Relaxed structures: IrCo5

Films of IrCo5 with (10-10) faces were cut to different thicknesses. Each has the bulk's composition, and bare surfaces. Indices refer to the conventional cell of the ordered crystal (P-62m). On the hexagonal axes of the simpler crystal in which Co and Ir aren't told apart, (10-10) is of the type {11-20}. The in-plane lattice was held at the bulk's, and all atoms relaxed.

The (10-10) surface of IrCo5 (P-62m), 3.8 Å film, spin-polarized, relaxed in PBEsol:
6
Lattice="4.3465 0 0 0 4.0571 0 0 0 15.5706" pbc="T T F"
Co 4.27 0 6.605
Co 3.01 2.029 6.623
Ir 2.1 0 7.785
Co 0.726 2.029 7.785
Co 3.01 2.029 8.948
Co 4.27 0 8.965

The (10-10) surface of IrCo5 (P-62m), 3.8 Å film, spin-polarized, relaxed in r2SCAN:
6
Lattice="4.4001 0 0 0 4.0857 0 0 0 15.5706" pbc="T T F"
Co 0.02 0 6.559
Co 2.979 2.043 6.609
Ir 2.184 0 7.785
Co 0.62 2.043 7.785
Co 0.02 0 9.011
Co 2.979 2.043 8.962

The (10-10) surface of IrCo5 (P-62m), 7.5 Å film, spin-polarized, relaxed in PBEsol:
12
Lattice="4.3465 0 0 0 4.0571 0 0 0 19.3347" pbc="T T F"
Co 4.302 0 6.618
Co 3 2.029 6.635
Ir 2.141 0 7.733
Co 0.7 2.029 7.762
Co 4.331 0 9.059
Co 2.912 2.029 9.072
Co 2.158 0 10.276
Co 0.739 2.029 10.262
Ir 4.314 0 11.602
Co 2.873 2.029 11.572
Co 2.129 0 12.717
Co 0.826 2.029 12.7

The (10-10) surface of IrCo5 (P-62m), 7.5 Å film, spin-polarized, relaxed in r2SCAN:
12
Lattice="4.4001 0 0 0 4.0857 0 0 0 19.3347" pbc="T T F"
Co 4.379 0 6.6
Co 3.01 2.043 6.621
Ir 2.182 0 7.712
Co 0.677 2.043 7.748
Co 4.396 0 9.045
Co 2.956 2.043 9.068
Co 2.196 0 10.29
Co 0.756 2.043 10.267
Ir 4.382 0 11.623
Co 2.877 2.043 11.586
Co 2.179 0 12.734
Co 0.81 2.043 12.714

The (10-10) surface of IrCo5 (P-62m), 11.3 Å film, spin-polarized, relaxed in PBEsol:
18
Lattice="4.3465 0 0 0 4.0571 0 0 0 23.0988" pbc="T T F"
Co 4.31 0 6.608
Co 3.001 2.029 6.63
Ir 2.148 0 7.731
Co 0.703 2.029 7.758
Co 4.341 0 9.043
Co 2.911 2.029 9.071
Co 2.163 0 10.284
Co 0.734 2.029 10.263
Ir 4.342 0 11.549
Co 2.847 2.029 11.549
Co 2.163 0 12.815
Co 0.734 2.029 12.836
Co 2.911 2.029 14.028
Co 4.341 0 14.055
Co 0.703 2.029 15.341
Ir 2.148 0 15.368
Co 4.31 0 16.49
Co 3.001 2.029 16.469

The (10-10) surface of IrCo5 (P-62m), 11.3 Å film, spin-polarized, relaxed in r2SCAN:
18
Lattice="4.4001 0 0 0 4.0857 0 0 0 23.0988" pbc="T T F"
Co 4.382 0 6.569
Co 3.009 2.043 6.594
Ir 2.183 0 7.686
Co 0.685 2.043 7.72
Co 4.391 0 9.01
Co 2.963 2.043 9.051
Co 0.747 2.043 10.243
Co 2.198 0 10.263
Ir 0.002 0 11.549
Co 2.882 2.043 11.549
Co 2.198 0 12.836
Co 0.747 2.043 12.855
Co 2.963 2.043 14.048
Co 4.391 0 14.089
Ir 2.183 0 15.412
Co 0.685 2.043 15.379
Co 4.382 0 16.53
Co 3.009 2.043 16.505

The (10-10) surface of IrCo5 (P-62m), 15.1 Å film, spin-polarized, relaxed in PBEsol:
24
Lattice="4.3465 0 0 0 4.0571 0 0 0 26.8628" pbc="T T F"
Co 4.31 0 6.609
Co 3.003 2.029 6.628
Ir 2.149 0 7.731
Co 0.707 2.029 7.758
Co 4.341 0 9.044
Co 2.916 2.029 9.069
Co 2.165 0 10.281
Co 0.738 2.029 10.26
Ir 4.343 0 11.548
Co 2.852 2.029 11.548
Co 2.167 0 12.804
Co 0.734 2.029 12.835
Co 2.907 2.029 14.028
Co 4.34 0 14.059
Ir 2.17 0 15.315
Co 0.678 2.029 15.315
Co 4.339 0 16.582
Co 2.911 2.029 16.603
Co 2.168 0 17.819
Co 0.743 2.029 17.794
Ir 4.322 0 19.132
Co 2.881 2.029 19.105
Co 0.83 2.029 20.235
Co 2.137 0 20.254

The (10-10) surface of IrCo5 (P-62m), 15.1 Å film, spin-polarized, relaxed in r2SCAN:
24
Lattice="4.4001 0 0 0 4.0857 0 0 0 26.8628" pbc="T T F"
Co 4.382 0 6.543
Co 3.01 2.043 6.569
Ir 2.184 0 7.66
Co 0.685 2.043 7.693
Co 4.395 0 8.982
Co 2.963 2.043 9.021
Co 2.201 0 10.234
Co 0.748 2.043 10.22
Ir 0.002 0 11.529
Co 2.886 2.043 11.53
Co 2.199 0 12.794
Co 0.747 2.043 12.835
Co 2.947 2.043 14.028
Co 4.399 0 14.069
Ir 2.202 0 15.334
Co 0.686 2.043 15.332
Co 0.001 0 16.629
Co 2.948 2.043 16.642
Co 0.763 2.043 17.842
Co 2.195 0 17.881
Ir 4.384 0 19.203
Co 2.885 2.043 19.17
Co 2.182 0 20.32
Co 0.81 2.043 20.293
